Crystal record: K2La2Sn3O10 (I4/mmm)

This crystal was modelled from K2La2Ti3O10 (I4/mmm) by replacing Ti by Sn.

How was it computed?
We optimised the atoms and lattice with plane-wave PBE in VASP, keeping the symmetry. For comparison we relaxed it with the machine-learned potential CHGNet 0.3.0.

Computing times, on virtual CPUs of a shared server
Method | k-points | One run
PBE (VASP) | 9×9×9 | 3.2 min on 16 CPUs
CHGNet 0.3.0 | n/a | under 1 s on 1 CPU
One run is the wall time to compute the 17-atom cell from scratch, at fixed geometry with those k-points, plus any analysis of its bands, orbitals and charges, which differs between methods.

A machine-learned potential finds that this structure, once disturbed, distorts and gains at least 21 meV per atom.

Where are the atoms?
The crystal is tetragonal (I4/mmm). Its primitive cell in POSCAR format:
K2La2Sn3O10
1.0
-2.8748 0 -2.8748
2.8748 0 -2.8748
-2.8748 -15.5591 0
O K Sn La
10 2 3 2
Direct
0.7983 0.2017 0.4033
0.2017 0.7983 0.5967
0.3788 0.1212 0.2423
0.8788 0.6212 0.2423
0.6212 0.8788 0.7577
0.1212 0.3788 0.7577
0.9346 0.0654 0.1308
0 0.5 0
0.5 0 0
0.0654 0.9346 0.8692
0.2873 0.7127 0.4254
0.7127 0.2873 0.5746
0.1388 0.8612 0.7223
0.8612 0.1388 0.2777
0 0 0
0.4287 0.5713 0.1426
0.5713 0.4287 0.8574

K has 5 O at 2.66 to 2.90 Å; Sn has 6 O at 1.95 to 2.28 Å.

What is known of its stability?
At 0 K, CHGNet 0.3.0 finds it unstable, with imaginary vibration at the zone centre (down to 116i cm⁻¹).

What does the calculation predict?
Property | PBE | CHGNet 0.3.0
Band gap (eV) | 1.53 | n/a
Formation energy (eV/atom) | −2.147 | n/a
Volume per atom (Å³) | 15.13 | 15.18
Harmonic-mean electron mass (m_e) | 0.318 | n/a
Harmonic-mean hole mass (m_e) | 2.65 | n/a

In PBE the gap is direct; the valence edge is mainly O p; the conduction edge is mainly Sn s and O s.